Relaxed structures: HfSTe

Sheets with different numbers of (0001) layers were taken from layered HfSTe, stacked as in the bulk. Indices refer to the conventional cell of the ordered crystal (P3m1). Each sheet stands free in vacuum, and its atoms and in-plane lattice relaxed.

HfSTe (P3m1), relaxed in PBE+D3(BJ) (GPAW):
{"group": "P3m1", "cell": {"a": 3.742, "c": 18.686}, "sites": [["Hf", "1c", "2/3", "1/3", 0.016], ["Hf", "1c", "2/3", "1/3", 0.3498], ["Hf", "1c", "2/3", "1/3", 0.6445], ["S", "1a", 0, 0, 0.0872], ["S", "1a", 0, 0, 0.4205], ["S", "1b", "1/3", "2/3", 0.5737], ["Te", "1a", 0, 0, 0.7466], ["Te", "1b", "1/3", "2/3", 0.2476], ["Te", "1b", "1/3", "2/3", 0.914]]}

A sheet of HfSTe (P3m1), 3 layers, relaxed in PBE+D3(BJ) (GPAW):
9
Lattice="3.746 0 0 -1.873 3.2441 0 0 0 28.5713" pbc="T T F"
Te 0 0 6.482
Hf 1.873 1.081 8.394
S 0 2.163 9.718
Te 0 0 12.743
Hf 1.873 1.081 14.652
S 0 2.163 15.971
S 0 0 18.861
Hf 1.873 1.081 20.176
Te 0 2.163 22.091
